Trigonal Hf2MoC3 from first principles

Hf2MoC3 was derived from Hf2NbC3 (P-3m1) by replacing Nb by Mo.

How was it computed?
The geometry is from r2SCAN (our DFT code, 500 eV cutoff) under symmetry constraints. Values from PBEsol (our DFT code) follow a separate relaxation.

Computing times, on virtual CPUs of a shared AMD EPYC server
Method | k-points | One run
r2SCAN (our DFT code) | 13×13×5 | 38 s on 1 CPU
PBEsol (our DFT code) | 13×13×5 | 20 s on 1 CPU
OFR2 (VASP) | 13×13×5 | not given
LAK (VASP) | 13×13×5 | not given
HSE06 (our DFT code) | 11×11×4 | 40 s on 4 CPUs
RPA@r2SCAN (VASP) | n/a | not given
PBEsol+DMFT (w2dynamics) | 18×18×6 | not given
One run is the wall time to compute the 6-atom cell from scratch, at fixed geometry with those k-points, plus any analysis of its bands, orbitals and charges, which differs between methods. The RPA's time for a cell covers about twenty starts of its program, on the primitive cell and several k-meshes, which count as one run. DMFT's k-points and times are for primitive cells, which can have fewer atoms, and one run covers its bands and all the iterations of its loop.

The formation energy's elemental references include diamond-cubic C. The plasma energy is the unscreened one, from the bands' slopes on the Fermi surface, which was sampled on a fine grid of its own, and not on the k-mesh. It is not the plasmon's energy, which is shifted by transitions between bands. Among metals that have been measured, Drude fits to optical data mostly come within 10% of such values for simple and noble metals. They are up to about 40% lower for transition metals and their compounds, and lower still for strongly correlated ones. The mean over directions is a root mean square. Spin-orbit coupling can matter with Hf: in tests on metals with 5d elements, it lowered the plasma energy by 5% typically and 17% at most. The product ρλ of resistivity and mean free path follows from the Fermi surface alone, which was sampled on a fine grid of its own, and not on the k-mesh. It assumes one mean free path λ for all electrons, and gives neither ρ nor λ by itself. The smaller it is, the less resistivity a thin film's or wire's surfaces add. As a guide to real films it is rough: among metals that have been measured, fits to resistivity against thickness match it for some, and are larger for most, at times tenfold. The mean over directions is a harmonic one. Spin-orbit coupling can matter with Hf: in tests on W and Pt, it raised ρλ by 10 to 25%.

Where are the atoms?
{"space_group": "P-3m1 (No. 164)", "abc_angstrom": [3.211, 3.211, 7.84], "angles": [90, 90, 120], "sites": [["C", "1b", 0, 0, 0.5], ["C", "2d", 0.6667, 0.3333, 0.1565], ["Mo", "1a", 0, 0, 0], ["Hf", "2d", 0.3333, 0.6667, 0.3266]]}

What is known of its stability?
At 0 K, PBEsol finds an imaginary vibration in a supercell of 300 atoms, which may only come from too few k-points. The RPA's numerical error is about 5 meV per atom in a crystal with a clear gap and 15 in one without, or at times three times that, so it doesn't resolve smaller differences. In RPA@r2SCAN (VASP), at the r2SCAN geometry, this crystal's formation energy from the elements is −0.709 eV/atom.

What does the calculation predict?
Property | Method and value
Formation energy (eV/atom) | r2SCAN gives −0.766, PBEsol gives −0.684
Volume per atom (Å³) | r2SCAN gives 11.67, PBEsol gives 11.43
Drude plasma energy (mean over directions), in eV | r2SCAN gives 3.07, PBEsol gives 3.09
Resistivity times mean free path, ρλ (mean over directions), in 10⁻¹⁶ Ω m² | r2SCAN gives 25.2, PBEsol gives 23.5

It has no band gap in r2SCAN, and the states at the Fermi level are mainly Mo d and C p. It has none in HSE06 either. Dynamical mean-field theory (PBEsol+DMFT in w2dynamics; U = 3.2 eV and J = 0.53 eV on Mo d) describes the paramagnet at 600 K. Such results depend on U and J. The paramagnet is a Fermi liquid. It has a mass enhancement of 1.1 and no large unscreened d moment.